Relaxed structures from a DFT study of interstitial Fe in Ge (Fd-3m)

They can include metastable forms and reference structures, such as a clean host or a free molecule. Learned potentials proposed many of the starting structures, and made any amorphous part.

A periodic cell (FeGe54, charge +2, atomic moments summing to 3.6 μB), relaxed in r2SCAN:
55
Lattice="8.5147 -8.5147 0 8.5147 0 8.5147 0 -8.5147 8.5147" pbc="T T T"
Ge 7.798 -6.389 2.13
Ge 4.962 -3.554 2.131
Ge 2.077 -0.759 2.104
Ge 6.384 -7.801 3.547
Ge 3.553 -4.97 3.549
Ge 9.213 -10.656 3.578
Ge 7.799 -9.216 4.96
Ge 4.967 -6.388 4.958
Ge 10.621 -6.383 4.97
Ge 2.137 -3.555 4.96
Ge 7.799 -3.554 4.962
Ge 4.97 -0.731 4.969
Ge 9.234 -13.465 6.404
Ge 6.404 -10.634 6.403
Ge 12.048 -10.643 6.398
Ge 3.551 -7.803 6.375
Ge 9.223 -7.819 6.399
Ge 6.383 -4.97 6.374
Ge 7.813 -12.055 7.805
Ge 4.962 -9.218 7.787
Ge 10.637 -9.231 7.809
Ge 2.137 -6.391 7.787
Ge 7.801 -6.38 7.785
Ge 13.48 -6.387 7.843
Ge 4.974 -3.551 7.784
Ge 10.586 -3.508 7.868
Ge 7.847 -0.767 7.869
Ge 9.232 -16.291 9.224
Ge 6.403 -13.464 9.226
Ge 12.047 -13.462 9.202
Ge 14.873 -10.661 9.237
Ge 3.576 -10.636 9.225
Ge 9.224 -10.644 9.232
Ge 6.405 -7.822 9.203
Ge 12.047 -7.82 9.23
Ge 9.209 -4.996 9.236
Ge 10.646 -12.058 10.631
Ge 7.81 -9.223 10.631
Ge 13.487 -9.217 10.644
Ge 4.967 -6.386 10.565
Ge 10.652 -6.382 10.645
Ge 7.821 -3.536 10.637
Ge 12.051 -16.333 11.984
Ge 9.226 -13.469 12.041
Ge 6.4 -10.642 12.041
Ge 12.049 -10.632 12.043
Ge 9.234 -7.818 12.044
Ge 14.89 -13.491 12.052
Ge 13.476 -12.011 13.481
Ge 10.649 -9.218 13.475
Ge 7.855 -6.395 13.484
Fe 13.449 -14.932 13.562
Ge 14.971 -16.359 14.939
Ge 12.027 -13.408 14.937
Ge 9.225 -10.643 14.868

A periodic cell (FeGe54, charge +2, atomic moments summing to 2.1 μB), relaxed in r2SCAN:
55
Lattice="8.5147 -8.5147 0 8.5147 0 8.5147 0 -8.5147 8.5147" pbc="T T T"
Ge 7.793 -6.384 2.123
Ge 4.968 -3.56 2.121
Ge 2.122 -0.71 2.155
Ge 6.382 -7.801 3.536
Ge 3.552 -4.971 3.536
Ge 9.221 -10.648 3.56
Ge 7.797 -9.219 4.958
Ge 4.966 -6.386 4.959
Ge 10.598 -6.352 4.976
Ge 2.135 -3.556 4.96
Ge 7.809 -3.544 4.969
Ge 4.995 -0.762 4.967
Ge 9.232 -13.472 6.386
Ge 12.052 -10.651 6.385
Ge 6.396 -10.637 6.385
Ge 3.55 -7.804 6.371
Ge 9.217 -7.817 6.383
Ge 6.386 -4.967 6.366
Ge 7.81 -12.058 7.796
Ge 4.962 -9.223 7.792
Ge 10.639 -9.228 7.797
Ge 2.132 -6.392 7.793
Ge 7.802 -6.382 7.787
Ge 13.479 -6.381 7.772
Ge 4.971 -3.552 7.789
Ge 10.589 -3.495 7.907
Ge 7.848 -0.757 7.903
Ge 9.247 -16.295 9.242
Ge 6.388 -13.48 9.19
Ge 12.05 -13.469 9.198
Ge 14.873 -10.671 9.243
Ge 3.571 -10.616 9.245
Ge 9.226 -10.644 9.21
Ge 6.401 -7.819 9.195
Ge 12.062 -7.805 9.191
Ge 9.197 -4.994 9.242
Ge 10.641 -12.06 10.626
Ge 7.811 -9.227 10.624
Ge 13.48 -9.213 10.637
Ge 4.967 -6.389 10.58
Ge 10.656 -6.389 10.636
Ge 7.801 -3.552 10.667
Ge 9.212 -13.462 12.028
Ge 6.408 -10.658 12.024
Ge 12.046 -10.632 12.03
Ge 9.242 -7.828 12.03
Ge 12.084 -16.3 12.059
Ge 14.878 -13.513 12.065
Ge 13.455 -12.019 13.487
Ge 10.645 -9.229 13.487
Ge 7.857 -6.418 13.486
Fe 13.476 -14.904 13.675
Ge 15 -16.423 14.895
Ge 11.959 -13.372 14.906
Ge 9.222 -10.64 14.895

A periodic cell (FeGe54, charge +4), relaxed in r2SCAN:
55
Lattice="8.5147 -8.5147 0 8.5147 0 8.5147 0 -8.5147 8.5147" pbc="T T T"
Ge 4.956 -3.553 2.149
Ge 2.104 -0.74 2.111
Ge 7.805 -6.396 2.151
Ge 6.386 -7.808 3.539
Ge 3.543 -4.968 3.541
Ge 9.228 -10.64 3.561
Ge 7.803 -9.223 4.97
Ge 4.965 -6.388 4.961
Ge 10.65 -6.415 4.987
Ge 7.803 -3.55 4.975
Ge 2.129 -3.55 4.971
Ge 4.938 -0.707 4.983
Ge 9.224 -13.461 6.394
Ge 6.407 -10.642 6.394
Ge 12.044 -10.648 6.396
Ge 3.551 -7.799 6.361
Ge 9.221 -7.826 6.396
Ge 6.38 -4.975 6.359
Ge 7.812 -12.056 7.819
Ge 4.961 -9.222 7.788
Ge 10.635 -9.234 7.818
Ge 2.131 -6.39 7.79
Ge 7.799 -6.38 7.791
Ge 13.476 -6.382 7.817
Ge 4.975 -3.554 7.789
Ge 10.591 -3.501 7.882
Ge 7.848 -0.756 7.886
Ge 9.241 -16.292 9.22
Ge 6.407 -13.465 9.211
Ge 12.049 -13.467 9.185
Ge 14.87 -10.658 9.223
Ge 3.579 -10.632 9.218
Ge 9.223 -10.644 9.217
Ge 6.4 -7.821 9.184
Ge 12.044 -7.821 9.208
Ge 9.208 -4.995 9.221
Ge 10.646 -12.066 10.623
Ge 7.803 -9.222 10.623
Ge 4.969 -6.385 10.582
Ge 7.832 -3.52 10.633
Ge 13.487 -9.221 10.659
Ge 10.646 -6.381 10.659
Ge 12.054 -16.329 11.985
Ge 9.247 -13.456 12.035
Ge 14.907 -13.476 11.995
Ge 12.037 -10.661 12.03
Ge 6.412 -10.624 12.031
Ge 9.207 -7.831 12.031
Ge 13.501 -12.061 13.498
Ge 10.645 -9.224 13.489
Ge 7.807 -6.368 13.496
Fe 13.476 -14.914 13.685
Ge 14.981 -16.394 14.918
Ge 11.993 -13.396 14.92
Ge 9.222 -10.641 14.869

A periodic cell (FeGe54, charge +4, atomic moments summing to 3.6 μB), relaxed in r2SCAN:
55
Lattice="8.5147 -8.5147 0 8.5147 0 8.5147 0 -8.5147 8.5147" pbc="T T T"
Ge 7.795 -6.385 2.139
Ge 4.967 -3.558 2.138
Ge 2.085 -0.752 2.122
Ge 6.383 -7.799 3.534
Ge 3.553 -4.969 3.534
Ge 9.217 -10.65 3.568
Ge 7.797 -9.216 4.972
Ge 4.968 -6.385 4.977
Ge 10.602 -6.373 4.98
Ge 2.137 -3.556 4.972
Ge 7.804 -3.549 4.978
Ge 4.979 -0.752 4.978
Ge 9.234 -13.467 6.388
Ge 6.401 -10.633 6.388
Ge 12.048 -10.648 6.386
Ge 3.55 -7.804 6.36
Ge 9.219 -7.819 6.387
Ge 6.386 -4.967 6.363
Ge 7.809 -12.059 7.815
Ge 4.961 -9.218 7.803
Ge 10.639 -9.228 7.816
Ge 2.135 -6.393 7.802
Ge 7.801 -6.38 7.801
Ge 13.481 -6.389 7.81
Ge 4.972 -3.551 7.801
Ge 10.582 -3.499 7.891
Ge 7.856 -0.772 7.892
Ge 9.236 -16.288 9.225
Ge 6.398 -13.47 9.205
Ge 12.046 -13.464 9.187
Ge 14.868 -10.661 9.232
Ge 3.579 -10.631 9.224
Ge 9.224 -10.644 9.204
Ge 6.403 -7.821 9.188
Ge 12.052 -7.816 9.205
Ge 9.208 -5 9.232
Ge 10.641 -12.058 10.637
Ge 7.81 -9.227 10.637
Ge 4.969 -6.383 10.583
Ge 7.826 -3.529 10.647
Ge 13.482 -9.211 10.654
Ge 10.658 -6.387 10.654
Ge 12.057 -16.327 11.999
Ge 9.217 -13.458 12.03
Ge 14.894 -13.486 12.038
Ge 6.41 -10.651 12.029
Ge 12.04 -10.63 12.025
Ge 9.237 -7.828 12.026
Ge 13.471 -12.005 13.488
Ge 10.645 -9.223 13.493
Ge 7.859 -6.398 13.49
Fe 13.446 -14.938 13.587
Ge 14.994 -16.391 14.918
Ge 11.998 -13.386 14.916
Ge 9.225 -10.644 14.875

A periodic cell (FeGe54, atomic moments summing to 2.1 μB), relaxed in r2SCAN:
55
Lattice="8.5147 -8.5147 0 8.5147 0 8.5147 0 -8.5147 8.5147" pbc="T T T"
Ge 7.796 -6.38 2.106
Ge 4.978 -3.557 2.128
Ge 2.141 -0.705 2.151
Ge 6.393 -7.812 3.541
Ge 9.214 -10.644 3.552
Ge 3.543 -4.967 3.551
Ge 10.626 -6.351 4.937
Ge 7.805 -9.223 4.972
Ge 4.971 -6.392 4.953
Ge 7.802 -3.554 4.959
Ge 2.123 -3.546 4.963
Ge 4.974 -0.712 4.959
Ge 9.222 -13.482 6.388
Ge 6.384 -10.652 6.386
Ge 12.061 -10.64 6.386
Ge 3.546 -7.801 6.386
Ge 9.247 -7.8 6.373
Ge 6.383 -4.971 6.388
Ge 7.808 -12.061 7.792
Ge 4.965 -9.227 7.789
Ge 10.645 -9.224 7.792
Ge 2.125 -6.386 7.798
Ge 7.813 -6.395 7.785
Ge 13.512 -6.406 7.766
Ge 4.963 -3.549 7.795
Ge 7.843 -0.759 7.845
Ge 10.622 -3.533 7.873
Ge 9.242 -16.319 9.244
Ge 6.381 -13.482 9.201
Ge 12.051 -13.473 9.219
Ge 14.891 -10.668 9.249
Ge 9.222 -10.637 9.216
Ge 6.399 -7.82 9.211
Ge 12.072 -7.797 9.198
Ge 3.572 -10.628 9.252
Ge 9.204 -4.994 9.25
Ge 10.635 -12.057 10.62
Ge 7.81 -9.223 10.634
Ge 13.472 -9.219 10.626
Ge 4.969 -6.389 10.589
Ge 10.651 -6.401 10.637
Ge 7.789 -3.574 10.669
Ge 9.213 -13.469 12.039
Ge 12.056 -10.647 12.044
Ge 12.081 -16.287 12.069
Ge 14.871 -13.515 12.08
Ge 6.398 -10.637 12.063
Ge 9.23 -7.822 12.068
Fe 13.396 -14.797 13.541
Ge 13.465 -12.044 13.461
Ge 10.652 -9.237 13.475
Ge 7.82 -6.4 13.476
Ge 14.954 -16.367 14.938
Ge 12.017 -13.428 14.944
Ge 9.24 -10.667 14.896

A periodic cell (FeGe54, charge -2), relaxed in r2SCAN:
55
Lattice="8.5147 -8.5147 0 8.5147 0 8.5147 0 -8.5147 8.5147" pbc="T T T"
Ge 7.814 -6.357 2.119
Ge 4.976 -3.593 2.055
Ge 2.203 -0.521 2.32
Ge 9.218 -10.645 3.518
Ge 6.401 -7.82 3.53
Ge 3.561 -4.981 3.524
Ge 4.981 -6.402 4.945
Ge 2.132 -3.559 4.934
Ge 5.096 -0.93 4.852
Ge 7.812 -9.234 4.965
Ge 7.88 -3.593 4.952
Ge 10.756 -6.238 5.078
Ge 9.254 -13.536 6.344
Ge 6.367 -10.711 6.328
Ge 12.111 -10.682 6.343
Ge 9.301 -7.791 6.319
Ge 3.56 -7.83 6.373
Ge 6.413 -4.982 6.372
Ge 7.812 -12.114 7.74
Ge 10.699 -9.233 7.737
Ge 7.87 -6.407 7.746
Ge 13.312 -6.204 7.697
Ge 4.983 -9.284 7.752
Ge 2.135 -6.412 7.796
Ge 4.99 -3.561 7.795
Ge 7.599 -0.511 7.769
Ge 10.354 -3.248 8.087
Ge 9.294 -10.709 9.14
Ge 6.479 -7.898 9.106
Ge 12.124 -7.789 9.143
Ge 6.367 -13.53 9.15
Ge 12.106 -13.53 9.194
Ge 9.217 -16.323 9.254
Ge 14.907 -10.648 9.252
Ge 9.1 -4.976 9.341
Ge 3.554 -10.503 9.359
Ge 5.065 -6.484 10.475
Ge 10.69 -12.108 10.612
Ge 7.881 -9.303 10.565
Ge 13.458 -9.237 10.632
Ge 10.694 -6.402 10.566
Ge 7.624 -3.638 10.82
Ge 6.494 -10.801 11.962
Ge 9.373 -7.911 11.964
Ge 9.296 -13.52 12.08
Ge 12.106 -10.716 12.082
Ge 12.398 -16.186 12.256
Ge 14.756 -13.809 12.252
Ge 8.008 -6.514 13.368
Ge 10.689 -9.299 13.464
Ge 13.351 -12.175 13.59
Fe 13.104 -14.531 13.892
Ge 14.751 -16.187 14.595
Ge 9.063 -10.481 14.915
Ge 11.716 -13.137 15.206

A periodic cell (FeGe54, charge -2, atomic moments summing to 2.1 μB), relaxed in r2SCAN:
55
Lattice="8.5147 -8.5147 0 8.5147 0 8.5147 0 -8.5147 8.5147" pbc="T T T"
Ge 7.77 -6.389 2.049
Ge 4.989 -3.597 2.066
Ge 2.167 -0.638 2.249
Ge 6.394 -7.814 3.531
Ge 3.558 -4.976 3.533
Ge 9.213 -10.648 3.581
Ge 7.833 -3.589 4.941
Ge 5.054 -0.804 4.921
Ge 7.8 -9.22 4.991
Ge 4.976 -6.396 4.955
Ge 10.587 -6.254 4.953
Ge 2.143 -3.559 4.968
Ge 9.24 -13.514 6.387
Ge 6.346 -10.671 6.37
Ge 12.105 -10.658 6.379
Ge 3.559 -7.818 6.399
Ge 9.254 -7.769 6.37
Ge 6.4 -4.978 6.396
Ge 13.511 -6.4 7.491
Ge 7.794 -12.085 7.77
Ge 4.978 -9.237 7.818
Ge 10.686 -9.205 7.762
Ge 2.135 -6.402 7.818
Ge 7.82 -6.397 7.817
Ge 4.985 -3.555 7.818
Ge 7.874 -0.785 7.819
Ge 10.494 -3.392 7.987
Ge 6.325 -13.558 9.101
Ge 12.158 -7.739 9.103
Ge 12.08 -13.501 9.227
Ge 9.244 -10.646 9.162
Ge 9.249 -16.352 9.26
Ge 14.931 -10.676 9.268
Ge 3.561 -10.576 9.326
Ge 6.408 -7.826 9.25
Ge 9.165 -4.984 9.323
Ge 10.645 -12.056 10.602
Ge 7.845 -9.26 10.628
Ge 13.485 -9.197 10.568
Ge 4.976 -6.395 10.631
Ge 10.7 -6.41 10.577
Ge 7.722 -3.611 10.766
Ge 9.191 -13.484 11.992
Ge 6.434 -10.725 12.026
Ge 12.071 -10.615 12.009
Ge 9.306 -7.846 12.031
Ge 12.163 -16.292 12.197
Ge 14.856 -13.602 12.224
Ge 13.36 -12.025 13.478
Ge 10.683 -9.248 13.456
Ge 7.905 -6.474 13.452
Fe 13.061 -14.517 13.562
Ge 15.008 -16.437 14.897
Ge 9.235 -10.652 14.881
Ge 11.824 -13.274 15.087

A periodic cell (FeGe54, charge -4), relaxed in r2SCAN:
55
Lattice="8.5147 -8.5147 0 8.5147 0 8.5147 0 -8.5147 8.5147" pbc="T T T"
Ge 7.801 -6.404 2.095
Ge 4.969 -3.546 2.111
Ge 2.106 -0.718 2.106
Ge 9.228 -10.631 3.585
Ge 6.406 -7.8 3.575
Ge 3.546 -4.971 3.567
Ge 7.946 -9.084 5.027
Ge 4.963 -6.404 4.995
Ge 2.113 -3.558 5.002
Ge 7.796 -3.555 4.954
Ge 4.958 -0.721 4.959
Ge 9.571 -7.459 6.109
Ge 9.183 -13.54 6.402
Ge 12.065 -10.631 6.402
Ge 6.477 -10.544 6.362
Ge 3.495 -7.85 6.394
Ge 6.406 -4.972 6.399
Ge 10.634 -9.092 7.679
Ge 7.938 -6.4 7.687
Ge 7.844 -12.007 7.792
Ge 5.017 -9.182 7.8
Ge 2.034 -6.489 7.832
Ge 13.48 -6.4 7.791
Ge 4.951 -3.571 7.773
Ge 10.622 -3.545 7.796
Ge 7.455 -1.06 8.082
Ge 11.991 -13.552 9.115
Ge 9.082 -16.466 9.166
Ge 6.402 -13.475 9.193
Ge 3.549 -10.628 9.2
Ge 9.311 -10.536 9.155
Ge 12.071 -7.796 9.232
Ge 6.484 -7.711 9.164
Ge 9.233 -4.963 9.238
Ge 14.179 -11.375 10.007
Ge 10.602 -12.042 10.517
Ge 4.992 -6.425 10.547
Ge 7.819 -9.206 10.601
Ge 10.637 -6.398 10.642
Ge 13.414 -9.177 10.728
Ge 7.854 -3.628 10.743
Fe 12.775 -12.773 11.361
Ge 12.128 -16.369 11.98
Ge 9.175 -13.407 11.965
Ge 6.394 -10.634 12.065
Ge 9.211 -7.824 12.106
Ge 14.942 -13.507 12.191
Ge 12.032 -10.604 12.161
Ge 11.362 -14.175 12.711
Ge 10.543 -9.32 13.544
Ge 13.551 -11.993 13.591
Ge 7.718 -6.496 13.553
Ge 12.082 -13.456 14.939
Ge 14.909 -16.454 15.028
Ge 9.091 -10.633 15.021

A periodic cell (FeGe54, charge -3, atomic moments summing to 1.1 μB), relaxed in r2SCAN:
55
Lattice="8.5147 -8.5147 0 8.5147 0 8.5147 0 -8.5147 8.5147" pbc="T T T"
Ge 7.795 -6.402 2.089
Ge 4.965 -3.548 2.11
Ge 2.105 -0.722 2.098
Ge 9.234 -10.631 3.592
Ge 6.407 -7.795 3.583
Ge 3.549 -4.969 3.568
Ge 7.94 -9.091 5.025
Ge 4.97 -6.39 4.996
Ge 2.13 -3.55 5.003
Ge 7.785 -3.542 4.961
Ge 4.964 -0.725 4.965
Ge 9.559 -7.469 6.108
Ge 6.445 -10.578 6.302
Ge 9.226 -13.522 6.428
Ge 12.071 -10.625 6.408
Ge 3.513 -7.812 6.419
Ge 6.407 -4.964 6.403
Ge 10.634 -9.092 7.677
Ge 7.934 -6.397 7.685
Ge 7.803 -12.026 7.767
Ge 5.002 -9.222 7.776
Ge 13.473 -6.406 7.786
Ge 10.621 -3.552 7.791
Ge 4.975 -3.544 7.776
Ge 2.069 -6.456 7.892
Ge 7.468 -1.05 8.084
Ge 9.255 -10.528 9.103
Ge 6.477 -7.748 9.119
Ge 9.087 -16.457 9.17
Ge 6.385 -13.482 9.193
Ge 12.034 -13.477 9.188
Ge 3.544 -10.641 9.199
Ge 12.063 -7.791 9.228
Ge 9.243 -4.975 9.233
Ge 14.208 -11.353 10.009
Ge 10.526 -11.955 10.584
Ge 7.812 -9.199 10.597
Ge 5.064 -6.477 10.621
Ge 13.428 -9.158 10.711
Ge 10.64 -6.4 10.653
Ge 7.881 -3.621 10.728
Fe 12.773 -12.772 11.356
Ge 12.115 -16.388 11.997
Ge 9.148 -13.411 11.981
Ge 15.018 -13.593 12.123
Ge 6.388 -10.632 12.056
Ge 11.963 -10.555 12.085
Ge 9.217 -7.832 12.113
Ge 11.335 -14.193 12.701
Ge 13.509 -12.07 13.52
Ge 10.552 -9.284 13.589
Ge 7.773 -6.505 13.606
Ge 12.053 -13.487 14.933
Ge 14.908 -16.456 15.032
Ge 9.095 -10.634 15.023

A periodic cell (FeGe54, charge -3, atomic moments summing to 2.6 μB), relaxed in r2SCAN:
55
Lattice="8.5147 -8.5147 0 8.5147 0 8.5147 0 -8.5147 8.5147" pbc="T T T"
Ge 7.776 -6.372 2.036
Ge 4.93 -3.611 1.992
Ge 2.207 -0.578 2.335
Ge 6.406 -7.816 3.507
Ge 3.535 -5 3.496
Ge 9.212 -10.642 3.574
Ge 4.96 -6.411 4.921
Ge 2.12 -3.594 4.942
Ge 7.771 -3.599 4.888
Ge 5.027 -0.82 4.924
Ge 7.793 -9.222 4.982
Ge 10.651 -5.994 5.292
Ge 9.261 -7.771 6.322
Ge 9.228 -13.564 6.366
Ge 6.341 -10.657 6.359
Ge 12.071 -10.694 6.371
Ge 3.543 -7.835 6.372
Ge 6.384 -5.004 6.383
Ge 13.538 -6.524 7.433
Ge 7.765 -12.135 7.726
Ge 10.627 -9.247 7.747
Ge 4.941 -9.253 7.808
Ge 2.123 -6.437 7.813
Ge 7.819 -6.43 7.794
Ge 4.961 -3.59 7.815
Ge 10.563 -3.465 7.833
Ge 7.917 -0.85 7.866
Ge 6.273 -13.596 9.058
Ge 9.203 -10.718 9.139
Ge 12.124 -7.775 9.055
Ge 12.061 -13.532 9.247
Ge 6.368 -7.832 9.205
Ge 9.186 -4.956 9.239
Ge 9.261 -16.37 9.308
Ge 14.916 -10.718 9.278
Ge 3.461 -10.558 9.328
Ge 13.482 -9.178 10.54
Ge 10.668 -6.424 10.53
Ge 10.584 -12.108 10.617
Ge 7.79 -9.301 10.579
Ge 4.96 -6.454 10.653
Ge 7.752 -3.646 10.767
Ge 12.009 -10.573 11.92
Ge 6.347 -10.757 11.979
Ge 9.264 -7.875 11.967
Ge 9.19 -13.568 12.062
Ge 14.852 -13.647 12.202
Ge 12.144 -16.171 12.363
Ge 13.399 -11.904 13.334
Ge 10.638 -9.25 13.424
Ge 7.883 -6.54 13.446
Fe 12.969 -14.234 13.721
Ge 9.197 -10.699 14.84
Ge 15.062 -16.578 14.899
Ge 12.747 -12.654 15.624

A periodic cell (FeGe54, charge -1, atomic moments summing to 1.6 μB), relaxed in r2SCAN:
55
Lattice="8.5147 -8.5147 0 8.5147 0 8.5147 0 -8.5147 8.5147" pbc="T T T"
Ge 7.788 -6.38 2.083
Ge 4.983 -3.599 2.076
Ge 2.144 -0.662 2.21
Ge 6.4 -7.816 3.535
Ge 3.559 -4.976 3.542
Ge 9.214 -10.651 3.569
Ge 7.829 -3.586 4.947
Ge 5.027 -0.797 4.924
Ge 7.805 -9.22 4.987
Ge 4.98 -6.399 4.952
Ge 10.641 -6.277 4.975
Ge 2.143 -3.555 4.963
Ge 9.252 -13.501 6.392
Ge 6.366 -10.672 6.371
Ge 12.084 -10.651 6.389
Ge 3.56 -7.813 6.39
Ge 9.259 -7.773 6.367
Ge 6.393 -4.975 6.391
Ge 13.481 -6.4 7.584
Ge 7.799 -12.089 7.775
Ge 4.973 -9.239 7.801
Ge 10.663 -9.213 7.779
Ge 2.142 -6.401 7.813
Ge 7.813 -6.398 7.799
Ge 4.978 -3.554 7.809
Ge 7.819 -0.732 7.812
Ge 10.498 -3.409 7.968
Ge 6.349 -13.548 9.128
Ge 12.13 -7.771 9.136
Ge 9.235 -16.332 9.247
Ge 12.08 -13.497 9.23
Ge 9.237 -10.658 9.178
Ge 6.413 -7.837 9.232
Ge 14.911 -10.664 9.255
Ge 3.566 -10.591 9.303
Ge 9.174 -4.998 9.298
Ge 10.646 -12.065 10.609
Ge 7.837 -9.259 10.626
Ge 13.479 -9.208 10.601
Ge 4.977 -6.411 10.63
Ge 10.696 -6.406 10.595
Ge 7.744 -3.597 10.727
Ge 9.222 -13.487 12.026
Ge 6.429 -10.719 12.026
Ge 12.066 -10.636 12.025
Ge 9.3 -7.853 12.025
Ge 12.137 -16.314 12.156
Ge 14.872 -13.582 12.175
Ge 7.918 -6.438 13.44
Ge 13.401 -12.047 13.468
Ge 10.681 -9.248 13.463
Fe 13.103 -14.574 13.62
Ge 14.97 -16.371 14.853
Ge 9.205 -10.625 14.881
Ge 11.885 -13.255 15.069

A periodic cell (FeGe54, charge -1, atomic moments summing to 2.7 μB), relaxed in r2SCAN:
55
Lattice="8.5147 -8.5147 0 8.5147 0 8.5147 0 -8.5147 8.5147" pbc="T T T"
Ge 7.787 -6.385 2.082
Ge 4.976 -3.566 2.104
Ge 2.135 -0.688 2.171
Ge 6.384 -7.805 3.533
Ge 3.55 -4.976 3.542
Ge 9.218 -10.649 3.573
Ge 7.8 -9.218 4.966
Ge 4.97 -6.392 4.96
Ge 10.6 -6.323 4.951
Ge 2.131 -3.56 4.964
Ge 7.813 -3.557 4.957
Ge 4.994 -0.745 4.963
Ge 9.23 -13.5 6.395
Ge 12.074 -10.66 6.39
Ge 6.375 -10.644 6.388
Ge 3.55 -7.812 6.396
Ge 9.23 -7.794 6.38
Ge 6.394 -4.973 6.394
Ge 13.526 -6.412 7.648
Ge 7.805 -12.066 7.785
Ge 4.968 -9.23 7.814
Ge 10.658 -9.218 7.779
Ge 2.133 -6.394 7.815
Ge 7.814 -6.389 7.811
Ge 4.976 -3.556 7.813
Ge 7.881 -0.786 7.832
Ge 10.599 -3.492 7.888
Ge 9.237 -16.334 9.245
Ge 6.358 -13.51 9.162
Ge 12.065 -13.487 9.234
Ge 14.912 -10.662 9.246
Ge 9.229 -10.639 9.196
Ge 6.393 -7.814 9.234
Ge 12.103 -7.771 9.158
Ge 3.553 -10.616 9.277
Ge 9.203 -4.976 9.27
Ge 10.64 -12.052 10.619
Ge 7.818 -9.234 10.63
Ge 13.481 -9.208 10.594
Ge 4.968 -6.393 10.631
Ge 10.662 -6.401 10.612
Ge 7.776 -3.57 10.687
Ge 9.202 -13.472 12.021
Ge 12.055 -10.615 12.029
Ge 12.074 -16.31 12.113
Ge 14.872 -13.504 12.12
Ge 6.401 -10.661 12.051
Ge 9.24 -7.818 12.056
Fe 13.339 -14.762 13.548
Ge 13.431 -12.009 13.467
Ge 10.648 -9.23 13.472
Ge 7.83 -6.416 13.48
Ge 14.987 -16.42 14.931
Ge 11.96 -13.381 14.943
Ge 9.251 -10.672 14.905

A periodic cell (FeGe54, charge +1, atomic moments summing to 2.9 μB), relaxed in r2SCAN:
55
Lattice="8.5147 -8.5147 0 8.5147 0 8.5147 0 -8.5147 8.5147" pbc="T T T"
Ge 7.799 -6.383 2.122
Ge 4.969 -3.554 2.121
Ge 2.114 -0.722 2.127
Ge 6.384 -7.802 3.544
Ge 3.554 -4.97 3.546
Ge 9.222 -10.647 3.563
Ge 7.799 -9.22 4.952
Ge 4.967 -6.388 4.954
Ge 10.608 -6.36 4.97
Ge 2.134 -3.554 4.952
Ge 7.806 -3.546 4.963
Ge 4.989 -0.744 4.968
Ge 9.232 -13.469 6.394
Ge 6.399 -10.638 6.392
Ge 12.05 -10.648 6.391
Ge 3.55 -7.804 6.378
Ge 9.219 -7.817 6.391
Ge 6.384 -4.968 6.376
Ge 7.81 -12.058 7.797
Ge 4.963 -9.224 7.786
Ge 10.64 -9.227 7.795
Ge 2.13 -6.392 7.787
Ge 7.803 -6.383 7.784
Ge 13.481 -6.385 7.791
Ge 4.97 -3.55 7.784
Ge 10.598 -3.507 7.878
Ge 7.844 -0.754 7.877
Ge 9.239 -16.297 9.242
Ge 6.393 -13.475 9.215
Ge 12.048 -13.466 9.204
Ge 14.876 -10.663 9.244
Ge 3.571 -10.626 9.243
Ge 9.226 -10.641 9.222
Ge 6.401 -7.82 9.204
Ge 12.056 -7.811 9.216
Ge 9.207 -4.993 9.243
Ge 10.641 -12.058 10.627
Ge 7.809 -9.226 10.628
Ge 13.48 -9.218 10.637
Ge 4.966 -6.388 10.573
Ge 10.651 -6.388 10.638
Ge 7.812 -3.544 10.642
Ge 12.066 -16.316 12.046
Ge 9.218 -13.463 12.047
Ge 6.403 -10.649 12.046
Ge 12.048 -10.636 12.049
Ge 9.234 -7.822 12.05
Ge 14.891 -13.495 12.056
Ge 13.462 -12.028 13.484
Ge 10.643 -9.227 13.48
Ge 7.843 -6.41 13.487
Fe 13.47 -14.911 13.552
Ge 14.974 -16.393 14.932
Ge 11.991 -13.406 14.933
Ge 9.224 -10.643 14.9

A periodic cell (FeGe54, charge +3, atomic moments summing to 4.3 μB), relaxed in r2SCAN:
55
Lattice="8.5147 -8.5147 0 8.5147 0 8.5147 0 -8.5147 8.5147" pbc="T T T"
Ge 7.797 -6.386 2.133
Ge 4.966 -3.557 2.131
Ge 2.078 -0.759 2.105
Ge 6.383 -7.799 3.541
Ge 3.553 -4.97 3.541
Ge 9.216 -10.652 3.574
Ge 7.798 -9.216 4.964
Ge 4.969 -6.384 4.969
Ge 10.604 -6.378 4.969
Ge 2.136 -3.556 4.965
Ge 7.801 -3.548 4.973
Ge 4.973 -0.748 4.968
Ge 9.235 -13.467 6.396
Ge 6.403 -10.632 6.396
Ge 12.048 -10.648 6.393
Ge 3.551 -7.802 6.368
Ge 9.219 -7.819 6.394
Ge 6.385 -4.967 6.372
Ge 7.811 -12.058 7.811
Ge 4.963 -9.217 7.797
Ge 10.639 -9.228 7.812
Ge 2.136 -6.392 7.797
Ge 7.802 -6.381 7.796
Ge 13.481 -6.387 7.811
Ge 4.971 -3.551 7.796
Ge 10.586 -3.503 7.874
Ge 7.852 -0.767 7.875
Ge 9.233 -16.289 9.228
Ge 6.401 -13.468 9.217
Ge 12.046 -13.464 9.198
Ge 14.869 -10.659 9.235
Ge 3.579 -10.634 9.226
Ge 9.225 -10.643 9.215
Ge 6.404 -7.821 9.198
Ge 12.05 -7.817 9.217
Ge 9.21 -4.999 9.235
Ge 10.641 -12.058 10.636
Ge 7.811 -9.227 10.635
Ge 13.484 -9.214 10.646
Ge 4.969 -6.384 10.581
Ge 10.654 -6.386 10.648
Ge 7.828 -3.526 10.632
Ge 12.048 -16.334 12.001
Ge 9.216 -13.458 12.04
Ge 14.901 -13.482 12.044
Ge 6.408 -10.649 12.038
Ge 12.042 -10.631 12.036
Ge 9.238 -7.827 12.037
Ge 13.476 -12.009 13.483
Ge 10.647 -9.223 13.488
Ge 7.858 -6.396 13.486
Fe 13.448 -14.936 13.565
Ge 14.984 -16.381 14.93
Ge 12.008 -13.397 14.927
Ge 9.225 -10.643 14.881
